Relaxed structures: SnSiO4

A uniaxial stress strained SnSiO4 along [010]. Positive strain is tensile. Indices refer to the conventional cell of the ordered crystal (Cc). The atoms and the rest of the lattice relaxed, so that the only stress is the imposed one.

SnSiO4 (Cc), -1.2% uniaxial strain along [010], relaxed in r2SCAN (VASP):
{"group": "Cc", "cell": {"a": 9.689, "b": 4.971, "c": 8.895, "beta": 115.36}, "sites": [["O", "4a", 0.1938, 0.321, 0.1493], ["O", "4a", 0.256, 0.2358, 0.5256], ["O", "4a", 0.3171, 0.2475, 0.8402], ["O", "4a", 0.481, 0.4414, 0.2375], ["Si", "4a", 0.3132, 0.4301, 0.6849], ["Sn", "4a", 0.1889, 0.0645, 0.3125]]}

SnSiO4 (Cc), -1.2% uniaxial strain along [010], relaxed in PBEsol (VASP):
{"group": "Cc", "cell": {"a": 9.634, "b": 5.018, "c": 8.972, "beta": 114.81}, "sites": [["O", "4a", 0.1921, 0.3344, 0.1513], ["O", "4a", 0.2541, 0.2259, 0.5269], ["O", "4a", 0.3195, 0.2357, 0.8403], ["O", "4a", 0.4811, 0.4484, 0.235], ["Si", "4a", 0.3133, 0.4192, 0.6853], ["Sn", "4a", 0.1897, 0.0738, 0.3112]]}

SnSiO4 (Cc), +1.2% uniaxial strain along [010], relaxed in r2SCAN (VASP):
{"group": "Cc", "cell": {"a": 9.617, "b": 5.092, "c": 8.883, "beta": 114.43}, "sites": [["O", "4a", 0.1962, 0.3338, 0.1536], ["O", "4a", 0.2539, 0.2313, 0.5258], ["O", "4a", 0.3151, 0.2371, 0.8386], ["O", "4a", 0.4814, 0.458, 0.2354], ["Si", "4a", 0.3129, 0.4195, 0.6854], ["Sn", "4a", 0.1906, 0.0734, 0.3112]]}

SnSiO4 (Cc), +1.2% uniaxial strain along [010], relaxed in PBEsol (VASP):
{"group": "Cc", "cell": {"a": 9.547, "b": 5.14, "c": 9.014, "beta": 113.91}, "sites": [["O", "4a", 0.1933, 0.3523, 0.1575], ["O", "4a", 0.2518, 0.2217, 0.5267], ["O", "4a", 0.3193, 0.2189, 0.8371], ["O", "4a", 0.4813, 0.4657, 0.2328], ["Si", "4a", 0.313, 0.4054, 0.6858], ["Sn", "4a", 0.1913, 0.0862, 0.3101]]}

SnSiO4 (Cc), +2.4% uniaxial strain along [010], relaxed in r2SCAN (VASP):
{"group": "Cc", "cell": {"a": 9.575, "b": 5.152, "c": 8.909, "beta": 113.98}, "sites": [["O", "4a", 0.1967, 0.3427, 0.1566], ["O", "4a", 0.253, 0.2294, 0.5257], ["O", "4a", 0.3147, 0.2288, 0.8368], ["O", "4a", 0.4815, 0.4667, 0.2344], ["Si", "4a", 0.3127, 0.4126, 0.6858], ["Sn", "4a", 0.1913, 0.0798, 0.3106]]}

SnSiO4 (Cc), +2.4% uniaxial strain along [010], relaxed in PBEsol (VASP):
{"group": "Cc", "cell": {"a": 9.494, "b": 5.201, "c": 9.086, "beta": 113.42}, "sites": [["O", "4a", 0.1932, 0.3656, 0.1624], ["O", "4a", 0.2509, 0.2199, 0.5262], ["O", "4a", 0.32, 0.205, 0.8337], ["O", "4a", 0.4814, 0.4762, 0.2318], ["Si", "4a", 0.3128, 0.3955, 0.6861], ["Sn", "4a", 0.1918, 0.0961, 0.3099]]}

SnSiO4 (Cc), +2.4% uniaxial strain along [010], other dimensions held, relaxed in r2SCAN (VASP):
{"group": "Cc", "cell": {"a": 9.657, "b": 5.152, "c": 8.877, "beta": 114.87}, "sites": [["O", "4a", 0.1983, 0.3381, 0.1553], ["O", "4a", 0.2517, 0.2302, 0.5254], ["O", "4a", 0.3142, 0.2332, 0.8384], ["O", "4a", 0.4816, 0.4669, 0.2352], ["Si", "4a", 0.3129, 0.4153, 0.6861], ["Sn", "4a", 0.1913, 0.0761, 0.3096]]}

SnSiO4 (Cc), +2.4% uniaxial strain along [010], other dimensions held, relaxed in PBEsol (VASP):
{"group": "Cc", "cell": {"a": 9.591, "b": 5.201, "c": 8.996, "beta": 114.36}, "sites": [["O", "4a", 0.1958, 0.3558, 0.1591], ["O", "4a", 0.2494, 0.2203, 0.5263], ["O", "4a", 0.3182, 0.2157, 0.8372], ["O", "4a", 0.4816, 0.4746, 0.2321], ["Si", "4a", 0.3131, 0.4016, 0.6866], ["Sn", "4a", 0.192, 0.0885, 0.3086]]}
